Relaxed structures: In3Ga3As2Sb4

One point defect at a time was put into In3Ga3As2Sb4: As-on-Ga antisite (site 1 of 3); Ga vacancy (site 3 of 3); In interstitial. The perfect cell has 36 atoms. Its lattice was held, and the atoms relaxed.

In3Ga3As2Sb4 (P3m1), relaxed in r2SCAN:
{"group": "P3m1", "cell": {"a": 4.367, "c": 21.699}, "sites": [["As", "1a", 0, 0, 0.7074], ["As", "1b", "1/3", "2/3", 0.2156], ["Ga", "1a", 0, 0, 0.8217], ["Ga", "1b", "1/3", "2/3", 0.3296], ["Ga", "1b", "1/3", "2/3", 0.6755], ["In", "1a", 0, 0, 0.1753], ["In", "1a", 0, 0, 0.5009], ["In", "1b", "1/3", "2/3", 0.993], ["Sb", "1a", 0, 0, 0.0449], ["Sb", "1a", 0, 0, 0.3706], ["Sb", "1b", "1/3", "2/3", 0.5526], ["Sb", "1b", "1/3", "2/3", 0.863]]}

In3Ga3As2Sb4 (P3m1), relaxed in PBEsol:
{"group": "P3m1", "cell": {"a": 4.35, "c": 21.59}, "sites": [["As", "1a", 0, 0, 0.2928], ["As", "1b", "1/3", "2/3", 0.7848], ["Ga", "1a", 0, 0, 0.1781], ["Ga", "1b", "1/3", "2/3", 0.3238], ["Ga", "1b", "1/3", "2/3", 0.6705], ["In", "1a", 0, 0, 0.4995], ["In", "1a", 0, 0, 0.8241], ["In", "1b", "1/3", "2/3", 0.0074], ["Sb", "1a", 0, 0, 0.6295], ["Sb", "1a", 0, 0, 0.9548], ["Sb", "1b", "1/3", "2/3", 0.1372], ["Sb", "1b", "1/3", "2/3", 0.4472]]}

In3Ga3As2Sb4 (P3m1), relaxed in r2SCAN+D4:
{"group": "P3m1", "cell": {"a": 4.348, "c": 21.621}, "sites": [["As", "1a", 0, 0, 0.7073], ["As", "1b", "1/3", "2/3", 0.2157], ["Ga", "1a", 0, 0, 0.8216], ["Ga", "1b", "1/3", "2/3", 0.3297], ["Ga", "1b", "1/3", "2/3", 0.6757], ["In", "1a", 0, 0, 0.1753], ["In", "1a", 0, 0, 0.5008], ["In", "1b", "1/3", "2/3", 0.9928], ["Sb", "1a", 0, 0, 0.045], ["Sb", "1a", 0, 0, 0.3707], ["Sb", "1b", "1/3", "2/3", 0.5528], ["Sb", "1b", "1/3", "2/3", 0.8628]]}

A neutral As-on-Ga antisite (site 1 of 3) in In3Ga3As2Sb4 (P3m1), 36-atom cell, spin-polarized, relaxed in r2SCAN:
{"group": "P31m", "cell": {"a": 7.564, "c": 21.699}, "sites": [["As", "1a", 0, 0, 0.1782], ["As", "1a", 0, 0, 0.2981], ["As", "2b", "1/3", "2/3", 0.2935], ["As", "3c", 0, 0.6675, 0.7841], ["Ga", "2b", "1/3", "2/3", 0.1802], ["Ga", "3c", 0, 0.6639, 0.3255], ["Ga", "3c", 0, 0.6672, 0.67], ["In", "1a", 0, 0, 0.4988], ["In", "1a", 0, 0, 0.8252], ["In", "2b", "1/3", "2/3", 0.4994], ["In", "2b", "1/3", "2/3", 0.8234], ["In", "3c", 0, 0.6642, 0.0053], ["Sb", "1a", 0, 0, 0.629], ["Sb", "1a", 0, 0, 0.9561], ["Sb", "2b", "1/3", "2/3", 0.6295], ["Sb", "2b", "1/3", "2/3", 0.9536], ["Sb", "3c", 0, 0.6506, 0.1353], ["Sb", "3c", 0, 0.6663, 0.448]]}

A neutral As-on-Ga antisite (site 1 of 3) in In3Ga3As2Sb4 (P3m1), 36-atom cell, spin-polarized, relaxed in PBEsol:
{"group": "P31m", "cell": {"a": 7.535, "c": 21.59}, "sites": [["As", "1a", 0, 0, 0.7018], ["As", "1a", 0, 0, 0.8219], ["As", "2b", "1/3", "2/3", 0.706], ["As", "3c", 0, 0.3328, 0.2156], ["Ga", "2b", "1/3", "2/3", 0.8196], ["Ga", "3c", 0, 0.333, 0.3302], ["Ga", "3c", 0, 0.3362, 0.6746], ["In", "1a", 0, 0, 0.1758], ["In", "1a", 0, 0, 0.5005], ["In", "2b", "1/3", "2/3", 0.1771], ["In", "2b", "1/3", "2/3", 0.5003], ["In", "3c", 0, 0.3351, 0.9949], ["Sb", "1a", 0, 0, 0.0447], ["Sb", "1a", 0, 0, 0.3705], ["Sb", "2b", "1/3", "2/3", 0.0465], ["Sb", "2b", "1/3", "2/3", 0.3703], ["Sb", "3c", 0, 0.3332, 0.5519], ["Sb", "3c", 0, 0.3478, 0.8648]]}

A neutral As-on-Ga antisite (site 1 of 3) in In3Ga3As2Sb4 (P3m1), 36-atom cell, spin-polarized, relaxed in r2SCAN+D4:
{"group": "P31m", "cell": {"a": 7.53, "c": 21.621}, "sites": [["As", "1a", 0, 0, 0.1782], ["As", "1a", 0, 0, 0.2982], ["As", "2b", "1/3", "2/3", 0.2936], ["As", "3c", 0, 0.6675, 0.7841], ["Ga", "2b", "1/3", "2/3", 0.1803], ["Ga", "3c", 0, 0.6639, 0.3254], ["Ga", "3c", 0, 0.6672, 0.67], ["In", "1a", 0, 0, 0.4989], ["In", "1a", 0, 0, 0.8252], ["In", "2b", "1/3", "2/3", 0.4995], ["In", "2b", "1/3", "2/3", 0.8234], ["In", "3c", 0, 0.6641, 0.0056], ["Sb", "1a", 0, 0, 0.6289], ["Sb", "1a", 0, 0, 0.956], ["Sb", "2b", "1/3", "2/3", 0.6295], ["Sb", "2b", "1/3", "2/3", 0.9535], ["Sb", "3c", 0, 0.6506, 0.1354], ["Sb", "3c", 0, 0.6664, 0.4478]]}

A neutral Ga vacancy (site 3 of 3) in In3Ga3As2Sb4 (P3m1), 36-atom cell, spin-polarized, relaxed in r2SCAN:
{"group": "P31m", "cell": {"a": 7.564, "c": 21.699}, "sites": [["As", "1a", 0, 0, 0.7677], ["As", "2b", "1/3", "2/3", 0.7843], ["As", "3c", 0, 0.3336, 0.2931], ["Ga", "1a", 0, 0, 0.3247], ["Ga", "2b", "1/3", "2/3", 0.3252], ["Ga", "2b", "1/3", "2/3", 0.6703], ["Ga", "3c", 0, 0.3338, 0.1787], ["In", "1a", 0, 0, 0.0075], ["In", "2b", "1/3", "2/3", 0.0066], ["In", "3c", 0, 0.3172, 0.8202], ["In", "3c", 0, 0.3334, 0.5048], ["Sb", "1a", 0, 0, 0.1376], ["Sb", "1a", 0, 0, 0.4475], ["Sb", "2b", "1/3", "2/3", 0.1369], ["Sb", "2b", "1/3", "2/3", 0.4485], ["Sb", "3c", 0, 0.3061, 0.6337], ["Sb", "3c", 0, 0.3325, 0.9529]]}

A neutral Ga vacancy (site 3 of 3) in In3Ga3As2Sb4 (P3m1), 36-atom cell, spin-polarized, relaxed in PBEsol:
{"group": "P31m", "cell": {"a": 7.535, "c": 21.59}, "sites": [["As", "1a", 0, 0, 0.2382], ["As", "2b", "1/3", "2/3", 0.216], ["As", "3c", 0, 0.6656, 0.7062], ["Ga", "1a", 0, 0, 0.6759], ["Ga", "2b", "1/3", "2/3", 0.3303], ["Ga", "2b", "1/3", "2/3", 0.6739], ["Ga", "3c", 0, 0.6651, 0.8212], ["In", "1a", 0, 0, 0.9916], ["In", "2b", "1/3", "2/3", 0.9944], ["In", "3c", 0, 0.6691, 0.4936], ["In", "3c", 0, 0.6854, 0.1809], ["Sb", "1a", 0, 0, 0.553], ["Sb", "1a", 0, 0, 0.8617], ["Sb", "2b", "1/3", "2/3", 0.5499], ["Sb", "2b", "1/3", "2/3", 0.864], ["Sb", "3c", 0, 0.6694, 0.0482], ["Sb", "3c", 0, 0.7035, 0.3644]]}

A neutral Ga vacancy (site 3 of 3) in In3Ga3As2Sb4 (P3m1), 36-atom cell, spin-polarized, relaxed in r2SCAN+D4:
{"group": "P31m", "cell": {"a": 7.53, "c": 21.621}, "sites": [["As", "1a", 0, 0, 0.7667], ["As", "2b", "1/3", "2/3", 0.7843], ["As", "3c", 0, 0.3338, 0.2932], ["Ga", "1a", 0, 0, 0.3244], ["Ga", "2b", "1/3", "2/3", 0.3252], ["Ga", "2b", "1/3", "2/3", 0.6703], ["Ga", "3c", 0, 0.334, 0.1788], ["In", "1a", 0, 0, 0.0079], ["In", "2b", "1/3", "2/3", 0.0066], ["In", "3c", 0, 0.3166, 0.8201], ["In", "3c", 0, 0.3328, 0.505], ["Sb", "1a", 0, 0, 0.1378], ["Sb", "1a", 0, 0, 0.4471], ["Sb", "2b", "1/3", "2/3", 0.1368], ["Sb", "2b", "1/3", "2/3", 0.4486], ["Sb", "3c", 0, 0.3032, 0.6339], ["Sb", "3c", 0, 0.3321, 0.9527]]}

A neutral In interstitial in In3Ga3As2Sb4 (P3m1), 36-atom cell, relaxed in r2SCAN:
{"group": "P31m", "cell": {"a": 7.564, "c": 21.699}, "sites": [["As", "3c", 0, 0.3125, 0.7812], ["As", "3c", 0, 0.6666, 0.2945], ["Ga", "3c", 0, 0.3295, 0.6665], ["Ga", "3c", 0, 0.3333, 0.3255], ["Ga", "3c", 0, 0.6675, 0.1808], ["In", "1a", 0, 0, 0.8884], ["In", "3c", 0, 0.3172, 0.0118], ["In", "3c", 0, 0.6387, 0.8196], ["In", "3c", 0, 0.666, 0.4982], ["Sb", "3c", 0, 0.3327, 0.1408], ["Sb", "3c", 0, 0.3327, 0.4478], ["Sb", "3c", 0, 0.6491, 0.9553], ["Sb", "3c", 0, 0.6645, 0.6282]]}

A neutral In interstitial in In3Ga3As2Sb4 (P3m1), 36-atom cell, relaxed in PBEsol:
{"group": "P31m", "cell": {"a": 7.535, "c": 21.59}, "sites": [["As", "3c", 0, 0.3336, 0.7053], ["As", "3c", 0, 0.6927, 0.2182], ["Ga", "3c", 0, 0.3326, 0.8196], ["Ga", "3c", 0, 0.6669, 0.6748], ["Ga", "3c", 0, 0.6713, 0.3333], ["In", "1a", 0, 0, 0.1122], ["In", "3c", 0, 0.3344, 0.5016], ["In", "3c", 0, 0.3657, 0.1801], ["In", "3c", 0, 0.6871, 0.9885], ["Sb", "3c", 0, 0.3364, 0.3716], ["Sb", "3c", 0, 0.3537, 0.0449], ["Sb", "3c", 0, 0.6674, 0.8594], ["Sb", "3c", 0, 0.6676, 0.5522]]}

A neutral In interstitial in In3Ga3As2Sb4 (P3m1), 36-atom cell, relaxed in r2SCAN+D4:
{"group": "P31m", "cell": {"a": 7.53, "c": 21.621}, "sites": [["As", "3c", 0, 0.3114, 0.7812], ["As", "3c", 0, 0.6666, 0.2946], ["Ga", "3c", 0, 0.3294, 0.6665], ["Ga", "3c", 0, 0.3332, 0.3254], ["Ga", "3c", 0, 0.6675, 0.1808], ["In", "1a", 0, 0, 0.8883], ["In", "3c", 0, 0.3162, 0.012], ["In", "3c", 0, 0.6376, 0.8196], ["In", "3c", 0, 0.666, 0.4984], ["Sb", "3c", 0, 0.3327, 0.1408], ["Sb", "3c", 0, 0.3327, 0.4476], ["Sb", "3c", 0, 0.6481, 0.9552], ["Sb", "3c", 0, 0.6644, 0.6282]]}
